Crystal record: MgGeZn2O4 (Ima2)

MgGeZn2O4 was built from MgCdZn2O4 (Pm; itself made from ZnO by substitution) by rearranging the Mg and Zn atoms into a pattern of space group Ima2, then replacing Cd by Ge.

We optimised the atoms and lattice with plane-wave PBEsol in VASP, keeping the symmetry. For comparison we relaxed it with the machine-learned potential MACE-MPA-0.

Computing times, on virtual CPUs of a shared server
Method | k-points | One run
PBEsol (VASP) | 5×5×5 | 3.2 min on 4 CPUs
MACE-MPA-0 | n/a | under 1 s on 1 CPU
One run is the wall time to compute the 16-atom cell from scratch, at fixed geometry with those k-points, plus any analysis of its bands, orbitals and charges, which differs between methods.

A machine-learned potential finds that this structure, once disturbed, distorts and gains at least 82 meV per atom.

Property | PBEsol | MACE-MPA-0
Band gap (eV) | 1.00 | n/a
Formation energy (eV/atom) | −1.533 | −1.614
Volume per atom (Å³) | 13.42 | 14.05
Harmonic-mean electron mass (m_e) | 0.792 | n/a
Harmonic-mean hole mass (m_e) | 2.22 | n/a

In PBEsol the gap is indirect; the valence edge is mainly O p and Ge s.

At 0 K, MACE-MPA-0 finds it unstable, with imaginary vibration at the zone centre (down to 227i cm⁻¹).

The crystal is orthorhombic, Ima2 (No. 46), with a = 6.577 Å, b = 7.932 Å, c = 8.229 Å. Its sites are O 4b (3/4, 0.000, 0.164), 4b (1/4, 0.500, 0.317), 8c (0.002, 0.311, 0.017); Mg 4b (1/4, 0.325, 0.493); Zn 4b (1/4, 0.683, 0.495), 4a (0, 0, 0.683); Ge 4a (0, 0, 0.320). Mg has 4 O at 1.96 to 2.01 Å; Zn has 4 O at 1.95 to 2.06 Å; Ge has 4 O at 2.08 to 2.21 Å.